Trigonal Fe2PtNi5 from first principles

The starting structure is that of Ni3Fe (R-3m), with 1/6 of the Ni replaced by Pt in one ordered arrangement.

How was it computed?
r2SCAN: meta-GGA DFT (our DFT code), gave the structure
PBEsol: plane-wave DFT (our DFT code), relaxed for itself
SevenNet-0: machine-learned potential, relaxed for itself
BEEF-vdW: plane-wave DFT (VASP), at the r2SCAN geometry

Computing times, on virtual CPUs of a shared AMD EPYC server
Method | k-points | One run
r2SCAN (our DFT code) | 17×17×17 | 2.4 min on 16 CPUs
PBEsol (our DFT code) | 17×17×17 | 2 min on 12 CPUs
BEEF-vdW (VASP) | 17×17×17 | not given
r2SCAN+rVV10 (our DFT code) | 17×17×17 | 2.9 min on 6 CPUs
SevenNet-0 | n/a | under 1 s on 1 CPU
One run is the wall time to compute the 8-atom cell from scratch, at fixed geometry with those k-points, plus any analysis of its bands, orbitals and charges, which differs between methods.

r2SCAN tends to overstate a metal's moments. BEEF-vdW is a GGA with nonlocal correlation for dispersion forces, fitted with surface chemistry in mind. The density of states is a broadened average over interpolated bands, and can be 20% or more from the value at the Fermi level itself. Bulk Fe2PtNi5 was computed with parallel spins. At its relaxed geometry under PBEsol, the lower of two antiparallel starts ends within 15 meV per magnetic atom, so the true order is left open.

Where are the atoms?
The crystal is trigonal (R3m). Its primitive cell in fractional coordinates:
a, b, c = 2.567, 2.567, 16.503 Å; α, β, γ = 90°, 94.46°, 120°
Fe 0.9928 0.9964 0.9892
Fe 0.0024 0.5012 0.5036
Ni 0.7502 0.8751 0.6254
Ni 0.5076 0.7538 0.2614
Ni 0.2448 0.6224 0.8671
Ni 0.4975 0.2488 0.7463
Ni 0.2544 0.1272 0.3815
Pt 0.7504 0.3752 0.1256

What does the calculation predict?
Formation energy (eV/atom): r2SCAN gives 0.010, PBEsol gives 0.030, SevenNet-0 gives 0.065
Bulk modulus (GPa): SevenNet-0 gives 223
Density of states within 0.4 eV of E_F (states/eV per atom): r2SCAN gives 0.97, PBEsol gives 1.24, BEEF-vdW gives 1.19

What is known of its stability?
At 0 K, SevenNet-0 finds no imaginary vibration at the zone centre.